Relaxed structures: SnO2

Biaxial strain was applied to SnO2 in the (001) plane. Positive strain is tensile. The atoms and the rest of the lattice relaxed, so that the only stress is the imposed one.

SnO2 (P42/mnm), relaxed in r2SCAN+D3(BJ) (VASP):
{"group": "P4_2/mnm", "cell": {"a": 4.753, "c": 3.204}, "sites": [["O", "4f", 0.1942, 0.8058, 0.5], ["Sn", "2a", 0, 0, 0]]}

SnO2 (P42/mnm), -1.5% biaxial strain in the (001) plane, relaxed in PBEsol (VASP):
{"group": "P4_2/mnm", "cell": {"a": 4.701, "c": 3.253}, "sites": [["O", "4f", 0.1935, 0.8065, 0.5], ["Sn", "2a", 0, 0, 0]]}

SnO2 (P42/mnm), -1.5% biaxial strain in the (001) plane, relaxed in r2SCAN+D3(BJ) (VASP):
{"group": "P4_2/mnm", "cell": {"a": 4.682, "c": 3.239}, "sites": [["O", "4f", 0.1939, 0.8061, 0.5], ["Sn", "2a", 0, 0, 0]]}

SnO2 (P42/mnm), -1.5% biaxial strain in the (001) plane, relaxed in LDA (CP2K):
{"group": "P4_2/mnm", "cell": {"a": 4.627, "c": 3.221}, "sites": [["O", "4f", 0.1931, 0.8069, 0.5], ["Sn", "2a", 0, 0, 0]]}

SnO2 (P42/mnm), -3% biaxial strain in the (001) plane, relaxed in PBEsol (VASP):
{"group": "P4_2/mnm", "cell": {"a": 4.63, "c": 3.294}, "sites": [["O", "4f", 0.1928, 0.8072, 0.5], ["Sn", "2a", 0, 0, 0]]}

SnO2 (P42/mnm), -3% biaxial strain in the (001) plane, relaxed in r2SCAN+D3(BJ) (VASP):
{"group": "P4_2/mnm", "cell": {"a": 4.611, "c": 3.279}, "sites": [["O", "4f", 0.1932, 0.8068, 0.5], ["Sn", "2a", 0, 0, 0]]}

SnO2 (P42/mnm), -3% biaxial strain in the (001) plane, relaxed in LDA (CP2K):
{"group": "P4_2/mnm", "cell": {"a": 4.556, "c": 3.258}, "sites": [["O", "4f", 0.1927, 0.8073, 0.5], ["Sn", "2a", 0, 0, 0]]}

SnO2 (P42/mnm), -4.5% biaxial strain in the (001) plane, relaxed in PBEsol (VASP):
{"group": "P4_2/mnm", "cell": {"a": 4.558, "c": 3.339}, "sites": [["O", "4f", 0.1919, 0.8081, 0.5], ["Sn", "2a", 0, 0, 0]]}

SnO2 (P42/mnm), -4.5% biaxial strain in the (001) plane, relaxed in r2SCAN+D3(BJ) (VASP):
{"group": "P4_2/mnm", "cell": {"a": 4.54, "c": 3.323}, "sites": [["O", "4f", 0.1922, 0.8078, 0.5], ["Sn", "2a", 0, 0, 0]]}

SnO2 (P42/mnm), -4.5% biaxial strain in the (001) plane, relaxed in LDA (CP2K):
{"group": "P4_2/mnm", "cell": {"a": 4.486, "c": 3.3}, "sites": [["O", "4f", 0.192, 0.808, 0.5], ["Sn", "2a", 0, 0, 0]]}

SnO2 (P42/mnm), -4.5% biaxial strain in the (001) plane, other dimensions held, relaxed in PBEsol (VASP):
{"group": "P4_2/mnm", "cell": {"a": 4.558, "c": 3.217}, "sites": [["O", "4f", 0.1935, 0.8065, 0.5], ["Sn", "2a", 0, 0, 0]]}

SnO2 (P42/mnm), -4.5% biaxial strain in the (001) plane, other dimensions held, relaxed in r2SCAN+D3(BJ) (VASP):
{"group": "P4_2/mnm", "cell": {"a": 4.54, "c": 3.204}, "sites": [["O", "4f", 0.1938, 0.8062, 0.5], ["Sn", "2a", 0, 0, 0]]}

SnO2 (P42/mnm), -4.5% biaxial strain in the (001) plane, other dimensions held, relaxed in LDA (CP2K):
{"group": "P4_2/mnm", "cell": {"a": 4.486, "c": 3.188}, "sites": [["O", "4f", 0.1932, 0.8068, 0.5], ["Sn", "2a", 0, 0, 0]]}
